Computed properties of Nb6TeS (P-3)

Nb6TeS was built from Nb3Te (Pm-3n) by making a 3 + 3 superlattice of Te and S (111) planes.

The geometry is from r2SCAN (our DFT code, 500 eV cutoff) under symmetry constraints. Values from the hybrid HSE06 (our DFT code), PBEsol (our DFT code) and the machine-learned potential PET-OMAD-S follow a separate relaxation.

Computing times, on virtual CPUs of a shared Intel Xeon server
Method | k-points | One run
r2SCAN (our DFT code) | 6×6×4 | 2 min on 8 CPUs
PBEsol (our DFT code) | 6×6×4 | 3.6 min on 2 CPUs
OFR2 (VASP) | 6×6×4 | not given
r2SCAN+SOC (our DFT code) | 6×6×4 | 2.8 min on 16 CPUs
HSE06 (our DFT code) | 6×6×4 | 4.1 min on 16 CPUs
PET-OMAD-S | n/a | under 1 s on 1 CPU
One run is the wall time to compute the 24-atom cell from scratch, at fixed geometry with those k-points, plus any analysis of its bands, orbitals and charges, which differs between methods.

The formation energy's elemental references include the S8 molecule. HSE06 tends to make a metal's bands too wide and its moments too large, so a GGA is often nearer to measurement. The density of states is a broadened average over interpolated bands, and can be 20% or more from the value at the Fermi level itself.

The crystal is trigonal, P-3 (No. 147), with a = 7.311 Å, c = 8.947 Å. Its sites are Nb 6g (0.4112, 0.3318, 0.080), 6g (0.0056, 0.2523, 0.242), 6g (0.4227, 0.0875, 0.588); S 2d (1/3, 2/3, 0.162), 1a (0, 0, 0); Te 1b (0, 0, 1/2), 2d (2/3, 1/3, 0.330).

Method | Formation energy (eV/atom) | Volume per atom (Å³) | Bulk modulus (GPa) | Density of states within 0.4 eV of E_F (states/eV per atom)
r2SCAN | −0.214 | 17.26 | n/a | 0.53
HSE06 | −0.257 | 16.94 | n/a | 0.44
PBEsol | −0.240 | 16.80 | n/a | 0.56
PET-OMAD-S | −0.217 | 16.89 | 167 | n/a

It has no band gap in r2SCAN, and the states at the Fermi level are mainly Nb d. It has none in HSE06 either.

At 0 K, PET-OMAD-S finds no imaginary vibration at the zone centre.